Hexagonal Cu3Sn2Bi from first principles

The starting structure is that of SnCu (P6_3/mmc), with 1/3 of the Sn replaced by Bi in one ordered arrangement.

We optimised the atoms and lattice with plane-wave r2SCAN in our DFT code, keeping the symmetry. We then ran the hybrid HISS (our DFT code) on the result. For comparison we relaxed it with PBEsol (our DFT code) and the machine-learned potential MACE-MPA-0.

Computing times, on virtual CPUs of a shared AMD EPYC server
Method | k-points | One run
r2SCAN (our DFT code) | 8×8×2 | 70 s on 1 CPU
r2SCAN (VASP) | 8×8×2 | not given
PBEsol (our DFT code) | 8×8×2 | 39 s on 1 CPU
r2SCAN+SOC (our DFT code) | 8×8×2 | 76 s on 2 CPUs
HSE06 (our DFT code) | 8×8×2 | 47 s on 8 CPUs
HISS (our DFT code) | 8×8×2 | 47 s on 8 CPUs
MACE-MPA-0 | n/a | under 1 s on 1 CPU
One run is the wall time to compute the 12-atom cell from scratch, at fixed geometry with those k-points, plus any analysis of its bands, orbitals and charges, which differs between methods.

HISS tends to make a metal's bands too wide and its moments too large, so a GGA is often nearer to measurement. HISS is a doubly range-separated hybrid on PBE, with exact exchange only at middle range. The density of states is a broadened average over interpolated bands, and can be 20% or more from the value at the Fermi level itself.

Hexagonal, P63/mmc (No. 194), with a = 4.230 Å, c = 15.145 Å
Cu 4e (0, 0, 0.1633), 2a (0, 0, 0)
Sn 4f (1/3, 2/3, 0.0786)
Bi 2d (2/3, 1/3, 1/4)

At 0 K, PBEsol finds no imaginary vibration at the zone centre. In r2SCAN it is unstable against its elements.

Property | r2SCAN | PBEsol | MACE-MPA-0 | HISS
Formation energy (eV/atom) | 0.075 | 0.007 | 0.028 | n/a
Volume per atom (Å³) | 19.55 | 19.19 | 20.19 | n/a
Bulk modulus (GPa) | n/a | 88 | 66 | n/a
Density of states within 0.4 eV of E_F (states/eV per atom) | 0.38 | 0.39 | n/a | 0.33
Highest phonon at Γ (cm⁻¹) | n/a | 229 | 189 | n/a

It has no band gap in r2SCAN. It has none in HSE06 or HISS either.